Relaxed structures: ScSe

In ScSe, one Se atom in 16 was replaced by Cl, Te or I. All runs used one cell of 32 atoms, in which the atoms and the lattice relaxed.

ScSe (Fm-3m), relaxed in r2SCAN (our DFT code):
{"group": "Fm-3m", "cell": {"a": 5.461}, "sites": [["Sc", "4a", 0, 0, 0], ["Se", "4b", 0, 0, 0.5]]}

ScSe (Fm-3m), relaxed in BEEF-vdW (VASP):
{"group": "Fm-3m", "cell": {"a": 5.501}, "sites": [["Sc", "4a", 0, 0, 0], ["Se", "4b", 0, 0, 0.5]]}

ScSe (Fm-3m), relaxed in r2SCAN+SOC (our DFT code):
{"group": "Fm-3m", "cell": {"a": 5.461}, "sites": [["Sc", "4a", 0, 0, 0], ["Se", "4b", 0, 0, 0.5]]}

Cl substituting for Se in ScSe (Fm-3m), 1 in 16, relaxed in r2SCAN (our DFT code):
{"group": "Im-3m", "cell": {"a": 10.928}, "sites": [["Cl", "2a", 0, 0, 0], ["Sc", "8c", 0.25, 0.25, 0.25], ["Sc", "12d", 0, 0.25, 0.5], ["Sc", "12e", 0, 0, 0.2659], ["Se", "6b", 0, 0, 0.5], ["Se", "24h", 0, 0.2483, 0.2483]]}

Cl substituting for Se in ScSe (Fm-3m), 1 in 16, relaxed in PBEsol (our DFT code):
{"group": "Im-3m", "cell": {"a": 10.795}, "sites": [["Cl", "2a", 0, 0, 0], ["Sc", "8c", 0.25, 0.25, 0.25], ["Sc", "12d", 0, 0.25, 0.5], ["Sc", "12e", 0, 0, 0.2641], ["Se", "6b", 0, 0, 0.5], ["Se", "24h", 0, 0.2485, 0.2485]]}

Cl substituting for Se in ScSe (Fm-3m), 1 in 16, relaxed in BEEF-vdW (VASP):
{"group": "Im-3m", "cell": {"a": 11.015}, "sites": [["Cl", "2a", 0, 0, 0], ["Sc", "8c", 0.25, 0.25, 0.25], ["Sc", "12d", 0, 0.25, 0.5], ["Sc", "12e", 0, 0, 0.2675], ["Se", "6b", 0, 0, 0.5], ["Se", "24h", 0, 0.2481, 0.2481]]}

Cl substituting for Se in ScSe (Fm-3m), 1 in 16, relaxed in r2SCAN+SOC (our DFT code):
{"group": "Im-3m", "cell": {"a": 10.928}, "sites": [["Cl", "2a", 0, 0, 0], ["Sc", "8c", 0.25, 0.25, 0.25], ["Sc", "12d", 0, 0.25, 0.5], ["Sc", "12e", 0, 0, 0.2659], ["Se", "6b", 0, 0, 0.5], ["Se", "24h", 0, 0.2483, 0.2483]]}

Te substituting for Se in ScSe (Fm-3m), 1 in 16, relaxed in r2SCAN (our DFT code):
{"group": "Im-3m", "cell": {"a": 10.983}, "sites": [["Sc", "8c", 0.25, 0.25, 0.25], ["Sc", "12d", 0, 0.25, 0.5], ["Sc", "12e", 0, 0, 0.264], ["Se", "6b", 0, 0, 0.5], ["Se", "24h", 0, 0.2501, 0.2501], ["Te", "2a", 0, 0, 0]]}

Te substituting for Se in ScSe (Fm-3m), 1 in 16, relaxed in PBEsol (our DFT code):
{"group": "Im-3m", "cell": {"a": 10.85}, "sites": [["Sc", "8c", 0.25, 0.25, 0.25], ["Sc", "12d", 0, 0.25, 0.5], ["Sc", "12e", 0, 0, 0.2637], ["Se", "6b", 0, 0, 0.5], ["Se", "24h", 0, 0.2499, 0.2499], ["Te", "2a", 0, 0, 0]]}

Te substituting for Se in ScSe (Fm-3m), 1 in 16, relaxed in BEEF-vdW (VASP):
{"group": "Im-3m", "cell": {"a": 11.062}, "sites": [["Sc", "8c", 0.25, 0.25, 0.25], ["Sc", "12d", 0, 0.25, 0.5], ["Sc", "12e", 0, 0, 0.2644], ["Se", "6b", 0, 0, 0.5], ["Se", "24h", 0, 0.2499, 0.2499], ["Te", "2a", 0, 0, 0]]}

Te substituting for Se in ScSe (Fm-3m), 1 in 16, relaxed in r2SCAN+SOC (our DFT code):
{"group": "Im-3m", "cell": {"a": 10.983}, "sites": [["Sc", "8c", 0.25, 0.25, 0.25], ["Sc", "12d", 0, 0.25, 0.5], ["Sc", "12e", 0, 0, 0.2639], ["Se", "6b", 0, 0, 0.5], ["Se", "24h", 0, 0.2501, 0.2501], ["Te", "2a", 0, 0, 0]]}

I substituting for Se in ScSe (Fm-3m), 1 in 16, relaxed in r2SCAN (our DFT code):
{"group": "Im-3m", "cell": {"a": 10.998}, "sites": [["I", "2a", 0, 0, 0], ["Sc", "8c", 0.25, 0.25, 0.25], ["Sc", "12d", 0, 0.25, 0.5], ["Sc", "12e", 0, 0, 0.2717], ["Se", "6b", 0, 0, 0.5], ["Se", "24h", 0, 0.2489, 0.2489]]}

I substituting for Se in ScSe (Fm-3m), 1 in 16, relaxed in PBEsol (our DFT code):
{"group": "Im-3m", "cell": {"a": 10.862}, "sites": [["I", "2a", 0, 0, 0], ["Sc", "8c", 0.25, 0.25, 0.25], ["Sc", "12d", 0, 0.25, 0.5], ["Sc", "12e", 0, 0, 0.2704], ["Se", "6b", 0, 0, 0.5], ["Se", "24h", 0, 0.2489, 0.2489]]}

I substituting for Se in ScSe (Fm-3m), 1 in 16, relaxed in BEEF-vdW (VASP):
{"group": "Im-3m", "cell": {"a": 11.084}, "sites": [["I", "2a", 0, 0, 0], ["Sc", "8c", 0.25, 0.25, 0.25], ["Sc", "12d", 0, 0.25, 0.5], ["Sc", "12e", 0, 0, 0.2728], ["Se", "6b", 0, 0, 0.5], ["Se", "24h", 0, 0.2487, 0.2487]]}

I substituting for Se in ScSe (Fm-3m), 1 in 16, relaxed in r2SCAN+SOC (our DFT code):
{"group": "Im-3m", "cell": {"a": 10.998}, "sites": [["I", "2a", 0, 0, 0], ["Sc", "8c", 0.25, 0.25, 0.25], ["Sc", "12d", 0, 0.25, 0.5], ["Sc", "12e", 0, 0, 0.2717], ["Se", "6b", 0, 0, 0.5], ["Se", "24h", 0, 0.2489, 0.2489]]}
